Relaxed structures: UTcC2

Shear strain was applied to UTcC2 between [001] and [100]. The strain is the decrease of the right angle between them, in hundredths of a radian. Indices refer to the conventional cell of the ordered crystal (Pnma). Only the atoms relaxed in the strained cells.

UTcC2 (Pnma), +1.5% shear strain between [001] and [100], relaxed in r2SCAN:
{"group": "P2_1/m", "cell": {"a": 5.59, "b": 3.155, "c": 11.011, "beta": 90.86}, "sites": [["C", "2e", 0.1595, 0.75, 0.2449], ["C", "2e", 0.2433, 0.75, 0.5074], ["C", "2e", 0.2583, 0.25, 0.007], ["C", "2e", 0.34, 0.25, 0.7437], ["Tc", "2e", 0.0823, 0.25, 0.6007], ["Tc", "2e", 0.4181, 0.75, 0.1024], ["U", "2e", 0.0827, 0.75, 0.8576], ["U", "2e", 0.4166, 0.25, 0.357]]}

UTcC2 (Pnma), +1.5% shear strain between [001] and [100], relaxed in PBEsol:
{"group": "P2_1/m", "cell": {"a": 5.545, "b": 3.114, "c": 10.952, "beta": 90.86}, "sites": [["C", "2e", 0.1626, 0.75, 0.2456], ["C", "2e", 0.243, 0.75, 0.5073], ["C", "2e", 0.2582, 0.25, 0.007], ["C", "2e", 0.3373, 0.25, 0.7446], ["Tc", "2e", 0.0813, 0.25, 0.6021], ["Tc", "2e", 0.4191, 0.75, 0.1033], ["U", "2e", 0.0827, 0.75, 0.8582], ["U", "2e", 0.4168, 0.25, 0.3578]]}

UTcC2 (Pnma), +1.5% shear strain between [001] and [100], relaxed in HSE06:
{"group": "P2_1/m", "cell": {"a": 5.521, "b": 3.128, "c": 10.929, "beta": 90.86}, "sites": [["C", "2e", 0.1545, 0.75, 0.2451], ["C", "2e", 0.2458, 0.75, 0.5064], ["C", "2e", 0.2559, 0.25, 0.0055], ["C", "2e", 0.3443, 0.25, 0.743], ["Tc", "2e", 0.0855, 0.25, 0.5996], ["Tc", "2e", 0.4137, 0.75, 0.1021], ["U", "2e", 0.0838, 0.75, 0.8573], ["U", "2e", 0.4149, 0.25, 0.3565]]}

UTcC2 (Pnma), +3% shear strain between [001] and [100], relaxed in r2SCAN:
{"group": "P2_1/m", "cell": {"a": 5.59, "b": 3.155, "c": 11.012, "beta": 91.72}, "sites": [["C", "2e", 0.1589, 0.75, 0.2455], ["C", "2e", 0.2439, 0.75, 0.5077], ["C", "2e", 0.2591, 0.25, 0.0068], ["C", "2e", 0.3404, 0.25, 0.7431], ["Tc", "2e", 0.0829, 0.25, 0.6002], ["Tc", "2e", 0.4181, 0.75, 0.1033], ["U", "2e", 0.0828, 0.75, 0.858], ["U", "2e", 0.4159, 0.25, 0.3568]]}

UTcC2 (Pnma), +3% shear strain between [001] and [100], relaxed in PBEsol:
{"group": "P2_1/m", "cell": {"a": 5.546, "b": 3.114, "c": 10.953, "beta": 91.72}, "sites": [["C", "2e", 0.1622, 0.75, 0.2461], ["C", "2e", 0.2435, 0.75, 0.5075], ["C", "2e", 0.2589, 0.25, 0.0069], ["C", "2e", 0.3376, 0.25, 0.7442], ["Tc", "2e", 0.0818, 0.25, 0.6016], ["Tc", "2e", 0.4191, 0.75, 0.104], ["U", "2e", 0.0828, 0.75, 0.8585], ["U", "2e", 0.4163, 0.25, 0.3577]]}

UTcC2 (Pnma), +3% shear strain between [001] and [100], relaxed in HSE06:
{"group": "P2_1/m", "cell": {"a": 5.521, "b": 3.128, "c": 10.93, "beta": 91.72}, "sites": [["C", "2e", 0.1543, 0.75, 0.2458], ["C", "2e", 0.2467, 0.75, 0.5069], ["C", "2e", 0.2566, 0.25, 0.0053], ["C", "2e", 0.3437, 0.25, 0.7423], ["Tc", "2e", 0.0848, 0.25, 0.5987], ["Tc", "2e", 0.414, 0.75, 0.103], ["U", "2e", 0.0833, 0.75, 0.8578], ["U", "2e", 0.4144, 0.25, 0.3564]]}

UTcC2 (Pnma), +4.5% shear strain between [001] and [100], relaxed in r2SCAN:
{"group": "P2_1/m", "cell": {"a": 5.591, "b": 3.155, "c": 11.014, "beta": 92.58}, "sites": [["C", "2e", 0.1582, 0.75, 0.2458], ["C", "2e", 0.2444, 0.75, 0.5079], ["C", "2e", 0.2597, 0.25, 0.0067], ["C", "2e", 0.3412, 0.25, 0.7427], ["Tc", "2e", 0.0837, 0.25, 0.6], ["Tc", "2e", 0.4178, 0.75, 0.1041], ["U", "2e", 0.0833, 0.75, 0.8584], ["U", "2e", 0.415, 0.25, 0.3568]]}

UTcC2 (Pnma), +4.5% shear strain between [001] and [100], relaxed in PBEsol:
{"group": "P2_1/m", "cell": {"a": 5.547, "b": 3.114, "c": 10.955, "beta": 92.58}, "sites": [["C", "2e", 0.1616, 0.75, 0.2465], ["C", "2e", 0.2439, 0.75, 0.5076], ["C", "2e", 0.2594, 0.25, 0.0067], ["C", "2e", 0.3382, 0.25, 0.7438], ["Tc", "2e", 0.0825, 0.25, 0.6013], ["Tc", "2e", 0.4188, 0.75, 0.1046], ["U", "2e", 0.0831, 0.75, 0.8588], ["U", "2e", 0.4155, 0.25, 0.3576]]}

UTcC2 (Pnma), +4.5% shear strain between [001] and [100], relaxed in HSE06:
{"group": "P2_1/m", "cell": {"a": 5.522, "b": 3.128, "c": 10.931, "beta": 92.58}, "sites": [["C", "2e", 0.1537, 0.75, 0.2463], ["C", "2e", 0.2471, 0.75, 0.5074], ["C", "2e", 0.2571, 0.25, 0.0052], ["C", "2e", 0.3442, 0.25, 0.7418], ["Tc", "2e", 0.0851, 0.25, 0.5987], ["Tc", "2e", 0.4141, 0.75, 0.104], ["U", "2e", 0.0835, 0.75, 0.8584], ["U", "2e", 0.4135, 0.25, 0.3564]]}
